Crystal record: W3Se4STe (Cm)

W3Se4STe was derived from Mo3Se5Te (Cm; itself made from MoSe2 by substitution) by replacing Mo by W, then replacing 20% of the Se by S in an ordered pattern.

Method
We optimised the atoms and lattice with plane-wave r2SCAN+D3(BJ) in VASP, keeping the symmetry. For comparison we relaxed it with rev-vdW-DF2 (VASP) and the machine-learned potential PET-OMat-S+D3(BJ).

Computing times, on virtual CPUs of a shared Intel Xeon server
Method | k-points | One run
r2SCAN+D3(BJ) (VASP) | 8×8×8 | not given
r2SCAN+D3(BJ) (GPAW) | 8×8×8 | 29 min on 8 CPUs
rev-vdW-DF2 (VASP) | 8×8×8 | not given
MS0 (VASP) | 8×8×8 | not given
PET-OMat-S+D3(BJ) | n/a | under 1 s on 1 CPU
One run is the wall time to compute the 9-atom cell from scratch, at fixed geometry with those k-points, plus any analysis of its bands, orbitals and charges, which differs between methods.

Spin-orbit coupling is left out of the properties listed below, though the crystal holds Te and W. The formation energy's elemental references include the S8 molecule.

Properties
Property | Method and value
Band gap (eV) | r2SCAN+D3(BJ) gives 1.06, rev-vdW-DF2 gives 0.90
Formation energy (eV/atom) | r2SCAN+D3(BJ) gives −0.572, rev-vdW-DF2 gives −0.523, PET-OMat-S+D3(BJ) gives −0.532
Volume per atom (Å³) | r2SCAN+D3(BJ) gives 21.02, rev-vdW-DF2 gives 21.06, PET-OMat-S+D3(BJ) gives 20.39
Bulk modulus (GPa) | PET-OMat-S+D3(BJ) gives 56

In r2SCAN+D3(BJ) the gap is indirect; the valence edge is mainly W d; the conduction edge is mainly W d. The tight-binding model GFN1-xTB disagrees on the volume per atom, giving 18.48 Å³.

Stability
At 0 K, PET-OMat-S+D3(BJ) finds no imaginary vibration in a supercell of 72 atoms.

Structure
The crystal is monoclinic (Cm). Its primitive cell in POSCAR format:
W3Se4STe
1.0
0 -3.319 0
-6.6743 1.6595 0.0916
-1.0314 1.6595 -8.5239
S Se W Te
1 4 3 1
Direct
0.6577 0.2232 0.0922
0.115 0.7606 0.4693
0.3404 0.2612 0.4197
0.7759 0.7582 0.7935
0.0101 0.2599 0.7604
0.1125 0.0025 0.2224
0.7839 0.0131 0.5547
0.4463 0.0048 0.8877
0.4236 0.7135 0.1337